Computed properties of Ti5Al3C (P63/mcm)

This crystal was derived from Zr5Al3C (P63/mcm) by replacing Zr by Ti.

r2SCAN: meta-GGA DFT (VASP), gave the structure
PBEsol: plane-wave DFT (VASP), relaxed for itself
PET-OMAD-S: machine-learned potential, relaxed for itself
BEEF-vdW: plane-wave DFT (VASP), at the r2SCAN geometry

Computing times, on virtual CPUs of a shared Intel Xeon server
Method | k-points | One run
r2SCAN (VASP) | 4×4×6 | not given
r2SCAN (GPAW) | 4×4×6 | 5.1 min on 8 CPUs
PBEsol (VASP) | 4×4×6 | not given
BEEF-vdW (VASP) | 4×4×6 | not given
PET-OMAD-S | n/a | under 1 s on 1 CPU
One run is the wall time to compute the 18-atom cell from scratch, at fixed geometry with those k-points, plus any analysis of its bands, orbitals and charges, which differs between methods.

The formation energy's elemental references include diamond-cubic C. BEEF-vdW is a GGA with nonlocal correlation for dispersion forces, fitted with surface chemistry in mind. The density of states is a broadened average over interpolated bands, and can be 20% or more from the value at the Fermi level itself.

The crystal is hexagonal (P63/mcm). Its primitive cell in fractional coordinates:
a, b, c = 7.747, 7.747, 5.284 Å; α, β, γ = 90°, 90°, 120°
C 0 0 0
C 0 0 0.5
Al 0.5953 0 0.25
Al 0.4047 0 0.75
Al 0.5953 0.5953 0.75
Al 0.4047 0.4047 0.25
Al 0 0.5953 0.25
Al 0 0.4047 0.75
Ti 0.3333 0.6667 0
Ti 0.6667 0.3333 0
Ti 0.6667 0.3333 0.5
Ti 0.3333 0.6667 0.5
Ti 0.2201 0 0.25
Ti 0.7799 0 0.75
Ti 0.2201 0.2201 0.75
Ti 0.7799 0.7799 0.25
Ti 0 0.2201 0.25
Ti 0 0.7799 0.75

Method | Formation energy (eV/atom) | Volume per atom (Å³) | Bulk modulus (GPa) | Density of states within 0.4 eV of E_F (states/eV per atom)
r2SCAN | −0.500 | 15.26 | n/a | 0.82
PBEsol | −0.460 | 14.87 | n/a | 0.88
PET-OMAD-S | −0.466 | 14.87 | 108 | n/a
BEEF-vdW | n/a | n/a | n/a | 0.92

It has no band gap in r2SCAN, and the states at the Fermi level are mainly Ti d.

At 0 K, PET-OMAD-S finds no imaginary vibration in a supercell of 36 atoms.